Relaxed structures: Ta3Mo

In Ta3Mo, every Ta atom was replaced by Ti, Zr or W. Each began in the structure of Ta3Mo, and the atoms and the lattice relaxed within its symmetry.

Ta3Mo (Cmmm), relaxed in r2SCAN:
{"group": "Cmmm", "cell": {"a": 6.57, "b": 13.023, "c": 3.243}, "sites": [["Mo", "4j", 0, 0.1278, 0.5], ["Ta", "4e", 0.25, 0.25, 0], ["Ta", "4g", 0.2363, 0, 0], ["Ta", "4j", 0, 0.3787, 0.5]]}

Ta3Mo (Cmmm), relaxed in PBEsol:
{"group": "Cmmm", "cell": {"a": 6.515, "b": 12.933, "c": 3.225}, "sites": [["Mo", "4j", 0, 0.1273, 0.5], ["Ta", "4e", 0.25, 0.25, 0], ["Ta", "4g", 0.2377, 0, 0], ["Ta", "4j", 0, 0.3779, 0.5]]}

Ta3Mo (Cmmm), relaxed in r2SCAN+D3(BJ)-ATM:
{"group": "Cmmm", "cell": {"a": 6.553, "b": 12.99, "c": 3.235}, "sites": [["Mo", "4j", 0, 0.1278, 0.5], ["Ta", "4e", 0.25, 0.25, 0], ["Ta", "4g", 0.2365, 0, 0], ["Ta", "4j", 0, 0.3786, 0.5]]}

Ti3Mo (Cmmm), relaxed in PBEsol:
{"group": "Cmmm", "cell": {"a": 6.505, "b": 12.449, "c": 3.147}, "sites": [["Mo", "4j", 0, 0.1317, 0.5], ["Ti", "4e", 0.25, 0.25, 0], ["Ti", "4g", 0.2157, 0, 0], ["Ti", "4j", 0, 0.3853, 0.5]]}

Ti3Mo (Cmmm), relaxed in r2SCAN+D3(BJ)-ATM:
{"group": "Cmmm", "cell": {"a": 6.552, "b": 12.558, "c": 3.161}, "sites": [["Mo", "4j", 0, 0.1318, 0.5], ["Ti", "4e", 0.25, 0.25, 0], ["Ti", "4g", 0.214, 0, 0], ["Ti", "4j", 0, 0.3854, 0.5]]}

Zr3Mo (Cmmm), relaxed in r2SCAN:
{"group": "Cmmm", "cell": {"a": 7.224, "b": 13.465, "c": 3.405}, "sites": [["Mo", "4j", 0, 0.1344, 0.5], ["Zr", "4e", 0.25, 0.25, 0], ["Zr", "4g", 0.2052, 0, 0], ["Zr", "4j", 0, 0.3875, 0.5]]}

Zr3Mo (Cmmm), relaxed in PBEsol:
{"group": "Cmmm", "cell": {"a": 7.118, "b": 13.285, "c": 3.369}, "sites": [["Mo", "4j", 0, 0.134, 0.5], ["Zr", "4e", 0.25, 0.25, 0], ["Zr", "4g", 0.208, 0, 0], ["Zr", "4j", 0, 0.3867, 0.5]]}

Zr3Mo (Cmmm), relaxed in r2SCAN+D3(BJ)-ATM:
{"group": "Cmmm", "cell": {"a": 7.191, "b": 13.414, "c": 3.396}, "sites": [["Mo", "4j", 0, 0.1345, 0.5], ["Zr", "4e", 0.25, 0.25, 0], ["Zr", "4g", 0.2058, 0, 0], ["Zr", "4j", 0, 0.3875, 0.5]]}

W3Mo (Cmmm), relaxed in r2SCAN:
{"group": "Cmmm", "cell": {"a": 6.323, "b": 12.66, "c": 3.166}, "sites": [["Mo", "4j", 0, 0.1252, 0.5], ["W", "4e", 0.25, 0.25, 0], ["W", "4g", 0.2494, 0, 0], ["W", "4j", 0, 0.3752, 0.5]]}

W3Mo (Cmmm), relaxed in PBEsol:
{"group": "Cmmm", "cell": {"a": 6.294, "b": 12.597, "c": 3.148}, "sites": [["Mo", "4j", 0, 0.1251, 0.5], ["W", "4e", 0.25, 0.25, 0], ["W", "4g", 0.2492, 0, 0], ["W", "4j", 0, 0.3752, 0.5]]}

W3Mo (Cmmm), relaxed in r2SCAN+D3(BJ)-ATM:
{"group": "Cmmm", "cell": {"a": 6.311, "b": 12.636, "c": 3.16}, "sites": [["Mo", "4j", 0, 0.1252, 0.5], ["W", "4e", 0.25, 0.25, 0], ["W", "4g", 0.2493, 0, 0], ["W", "4j", 0, 0.3752, 0.5]]}

Zr3Mo (Cmmm), held on the lattice of Ta3Mo, relaxed in r2SCAN:
{"group": "Cmmm", "cell": {"a": 6.57, "b": 13.022, "c": 3.243}, "sites": [["Mo", "4j", 0, 0.1342, 0.5], ["Zr", "4e", 0.25, 0.25, 0], ["Zr", "4g", 0.2162, 0, 0], ["Zr", "4j", 0, 0.387, 0.5]]}

Zr3Mo (Cmmm), held on the lattice of Ta3Mo, relaxed in PBEsol:
{"group": "Cmmm", "cell": {"a": 6.516, "b": 12.933, "c": 3.225}, "sites": [["Mo", "4j", 0, 0.1332, 0.5], ["Zr", "4e", 0.25, 0.25, 0], ["Zr", "4g", 0.2194, 0, 0], ["Zr", "4j", 0, 0.3855, 0.5]]}

Zr3Mo (Cmmm), held on the lattice of Ta3Mo, relaxed in r2SCAN+D3(BJ)-ATM:
{"group": "Cmmm", "cell": {"a": 6.553, "b": 12.99, "c": 3.236}, "sites": [["Mo", "4j", 0, 0.1341, 0.5], ["Zr", "4e", 0.25, 0.25, 0], ["Zr", "4g", 0.2167, 0, 0], ["Zr", "4j", 0, 0.3869, 0.5]]}
